Relaxed structures: Mo3Cr4

Films of Mo3Cr4 with (110) faces were cut to different thicknesses. Each has the bulk's composition, and bare surfaces. The in-plane lattice was held at the bulk's, and all atoms relaxed.

Mo3Cr4 (I4/mmm), relaxed in PBEsol:
{"group": "I4/mmm", "cell": {"a": 2.963, "c": 20.784}, "sites": [["Cr", "4e", 0, 0, 0.1384], ["Cr", "4e", 0, 0, 0.4282], ["Mo", "2a", 0, 0, 0], ["Mo", "4e", 0, 0, 0.29]]}

The (110) surface of Mo3Cr4 (I4/mmm), 4.2 Å film, relaxed in r2SCAN:
14
Lattice="4.2181 0 0 -2.109 10.4483 0 0 0 15.0952" pbc="T T F"
Mo 2.109 0 6.534
Mo 0 4.417 6.527
Mo 2.109 6.032 6.527
Cr 0 1.515 6.692
Cr 2.109 2.911 6.677
Cr 0 7.537 6.677
Cr 2.109 8.933 6.692
Cr 2.109 1.515 8.403
Cr 0 2.911 8.418
Cr 2.109 7.537 8.418
Cr 0 8.933 8.403
Mo 0 0 8.561
Mo 2.109 4.417 8.568
Mo 0 6.032 8.568

The (110) surface of Mo3Cr4 (I4/mmm), 4.2 Å film, relaxed in PBEsol:
14
Lattice="4.1904 0 0 -2.0952 10.3922 0 0 0 15.0952" pbc="T T F"
Mo 2.095 0 6.541
Mo 0 4.394 6.534
Mo 2.095 5.998 6.534
Cr 0 1.507 6.694
Cr 2.095 2.896 6.678
Cr 0 7.496 6.678
Cr 2.095 8.885 6.694
Cr 2.095 1.507 8.401
Cr 0 2.896 8.417
Cr 2.095 7.496 8.417
Cr 0 8.885 8.401
Mo 0 0 8.554
Mo 2.095 4.394 8.562
Mo 0 5.998 8.562

The (110) surface of Mo3Cr4 (I4/mmm), 6.3 Å film, relaxed in r2SCAN:
21
Lattice="4.2181 0 0 -2.109 10.4483 0 0 0 17.1905" pbc="T T F"
Mo 0 4.391 6.447
Mo 2.109 6.057 6.447
Mo 2.109 0 6.487
Cr 0 1.548 6.668
Cr 2.109 2.892 6.656
Cr 0 7.556 6.656
Cr 2.109 8.901 6.668
Mo 0 0 8.595
Cr 2.109 1.5 8.595
Cr 0 2.909 8.595
Mo 2.109 4.425 8.595
Mo 0 6.023 8.595
Cr 2.109 7.539 8.595
Cr 0 8.948 8.595
Cr 0 1.548 10.523
Cr 2.109 2.892 10.534
Cr 0 7.556 10.534
Cr 2.109 8.901 10.523
Mo 2.109 0 10.703
Mo 0 4.391 10.743
Mo 2.109 6.057 10.743

The (110) surface of Mo3Cr4 (I4/mmm), 6.3 Å film, relaxed in PBEsol:
21
Lattice="4.1904 0 0 -2.0952 10.3922 0 0 0 17.1905" pbc="T T F"
Mo 2.095 0 6.502
Mo 0 4.368 6.466
Mo 2.095 6.024 6.466
Cr 0 1.537 6.678
Cr 2.095 2.877 6.662
Cr 0 7.516 6.662
Cr 2.095 8.856 6.678
Mo 0 0 8.595
Cr 2.095 1.491 8.595
Cr 0 2.896 8.595
Mo 2.095 4.399 8.595
Mo 0 5.993 8.595
Cr 2.095 7.497 8.595
Cr 0 8.901 8.595
Cr 0 1.537 10.512
Cr 2.095 2.877 10.528
Cr 0 7.516 10.528
Cr 2.095 8.856 10.512
Mo 2.095 0 10.688
Mo 0 4.368 10.725
Mo 2.095 6.024 10.725

The (110) surface of Mo3Cr4 (I4/mmm), 8.4 Å film, relaxed in r2SCAN:
28
Lattice="4.2181 0 0 -2.109 10.4483 0 0 0 19.2857" pbc="T T F"
Mo 0 4.394 6.416
Mo 2.109 6.054 6.416
Mo 2.109 0 6.484
Cr 0 1.538 6.681
Cr 2.109 2.886 6.653
Cr 0 7.562 6.653
Cr 2.109 8.911 6.681
Mo 0 0 8.591
Cr 2.109 1.51 8.592
Cr 0 2.911 8.578
Mo 2.109 4.419 8.552
Mo 0 6.029 8.552
Cr 2.109 7.538 8.578
Cr 0 8.938 8.592
Mo 2.109 0 10.695
Cr 0 1.51 10.694
Cr 2.109 2.911 10.707
Mo 0 4.419 10.734
Mo 2.109 6.029 10.734
Cr 0 7.538 10.707
Cr 2.109 8.938 10.694
Cr 2.109 1.538 12.604
Cr 0 2.886 12.632
Cr 2.109 7.562 12.632
Cr 0 8.911 12.604
Mo 0 0 12.802
Mo 2.109 4.394 12.869
Mo 0 6.054 12.869

The (110) surface of Mo3Cr4 (I4/mmm), 8.4 Å film, relaxed in PBEsol:
28
Lattice="4.1904 0 0 -2.0952 10.3922 0 0 0 19.2857" pbc="T T F"
Mo 0 4.373 6.441
Mo 2.095 6.019 6.441
Mo 2.095 0 6.507
Cr 0 1.528 6.694
Cr 2.095 2.872 6.668
Cr 0 7.52 6.668
Cr 2.095 8.865 6.694
Mo 0 0 8.599
Cr 2.095 1.498 8.601
Cr 0 2.896 8.589
Mo 2.095 4.396 8.562
Mo 0 5.997 8.562
Cr 2.095 7.496 8.589
Cr 0 8.894 8.601
Mo 2.095 0 10.686
Cr 0 1.498 10.685
Cr 2.095 2.896 10.697
Mo 0 4.396 10.723
Mo 2.095 5.997 10.723
Cr 0 7.496 10.697
Cr 2.095 8.894 10.685
Cr 2.095 1.528 12.591
Cr 0 2.872 12.618
Cr 2.095 7.52 12.618
Cr 0 8.865 12.591
Mo 0 0 12.779
Mo 2.095 4.373 12.844
Mo 0 6.019 12.844

The (110) surface of Mo3Cr4 (I4/mmm), 10.5 Å film, relaxed in r2SCAN:
35
Lattice="4.2181 0 0 -2.109 10.4483 0 0 0 21.3809" pbc="T T F"
Mo 0 4.392 6.413
Mo 2.109 6.057 6.413
Mo 2.109 0 6.507
Cr 0 1.531 6.692
Cr 2.109 2.883 6.654
Cr 0 7.565 6.654
Cr 2.109 8.917 6.692
Mo 2.109 4.417 8.528
Mo 0 6.031 8.528
Mo 0 0 8.593
Cr 2.109 1.509 8.597
Cr 0 2.906 8.577
Cr 2.109 7.542 8.577
Cr 0 8.94 8.597
Mo 2.109 0 10.69
Cr 0 1.515 10.69
Cr 2.109 2.918 10.69
Mo 0 4.411 10.69
Mo 2.109 6.037 10.69
Cr 0 7.53 10.69
Cr 2.109 8.933 10.69
Mo 0 0 12.788
Cr 2.109 1.509 12.784
Cr 0 2.906 12.804
Cr 2.109 7.542 12.804
Cr 0 8.94 12.784
Mo 2.109 4.417 12.853
Mo 0 6.031 12.853
Cr 0 1.531 14.689
Cr 2.109 2.883 14.727
Cr 0 7.565 14.727
Cr 2.109 8.917 14.689
Mo 2.109 0 14.873
Mo 0 4.392 14.968
Mo 2.109 6.057 14.968

The (110) surface of Mo3Cr4 (I4/mmm), 10.5 Å film, relaxed in PBEsol:
35
Lattice="4.1904 0 0 -2.0952 10.3922 0 0 0 21.3809" pbc="T T F"
Mo 0 4.368 6.444
Mo 2.095 6.025 6.444
Mo 2.095 0 6.533
Cr 0 1.522 6.713
Cr 2.095 2.869 6.676
Cr 0 7.524 6.676
Cr 2.095 8.87 6.713
Mo 2.095 4.393 8.544
Mo 0 5.999 8.544
Mo 0 0 8.608
Cr 2.095 1.498 8.61
Cr 0 2.891 8.591
Cr 2.095 7.501 8.591
Cr 0 8.894 8.61
Mo 2.095 0 10.69
Cr 0 1.504 10.69
Cr 2.095 2.901 10.69
Mo 0 4.387 10.69
Mo 2.095 6.005 10.69
Cr 0 7.491 10.69
Cr 2.095 8.889 10.69
Mo 0 0 12.773
Cr 2.095 1.498 12.771
Cr 0 2.891 12.79
Mo 2.095 4.393 12.837
Mo 0 5.999 12.837
Cr 2.095 7.501 12.79
Cr 0 8.894 12.771
Cr 0 1.522 14.668
Cr 2.095 2.869 14.705
Cr 0 7.524 14.705
Cr 2.095 8.87 14.668
Mo 2.095 0 14.848
Mo 0 4.368 14.936
Mo 2.095 6.025 14.936
